Relaxed structures: Ag2O3

Superlattices of Ag2O3 and Cu2O3 were built with (001) interfaces. Each has n planes of Ag and then n of Cu, and n was varied. Each stands free: its atoms and lattice relaxed, so the two kinds of layer share one in-plane lattice. The two pure crystals are given unstrained, in the same structure.

CuAgO3 (C2), 1 + 1 superlattice, relaxed in PBEsol (VASP):
{"group": "C2", "cell": {"a": 9.988, "b": 3.598, "c": 7.804, "beta": 127.66}, "sites": [["Ag", "4c", 0.0835, 0.2438, 0.9005], ["Cu", "4c", 0.1779, 0.5064, 0.5879], ["O", "2a", 0, 0.8792, 0], ["O", "2b", 0, 0.2077, 0.5], ["O", "4c", 0.1619, 0.3687, 0.3479], ["O", "4c", 0.1825, 0.6419, 0.8223]]}

CuAgO3 (P2), 2 + 2 superlattice, relaxed in PBEsol (VASP):
{"group": "P2", "cell": {"a": 7.93, "b": 3.579, "c": 7.975, "beta": 101.77}, "sites": [["Ag", "2e", 0.1776, 0.5082, 0.5875], ["Ag", "2e", 0.4096, 0.2438, 0.311], ["Cu", "2e", 0.0823, 0.7568, 0.1705], ["Cu", "2e", 0.3171, 0.989, 0.9154], ["O", "1a", 0, 0.0791, 0], ["O", "1b", 0, 0.8776, 0.5], ["O", "1c", 0.5, 0.2857, 0], ["O", "1d", 0.5, 0.5871, 0.5], ["O", "2e", 0.1469, 0.6409, 0.8246], ["O", "2e", 0.172, 0.3898, 0.3337], ["O", "2e", 0.3033, 0.8519, 0.1366], ["O", "2e", 0.3458, 0.0964, 0.6956]]}

Cu2O3 (Fdd2), relaxed in PBEsol (VASP):
{"group": "Fdd2", "cell": {"a": 9.6, "b": 11.963, "c": 3.388}, "sites": [["Cu", "16b", 0.1165, 0.2975, 0.4994], ["O", "8a", 0, 0, 0.9138], ["O", "16b", 0.018, 0.168, 0.3833]]}
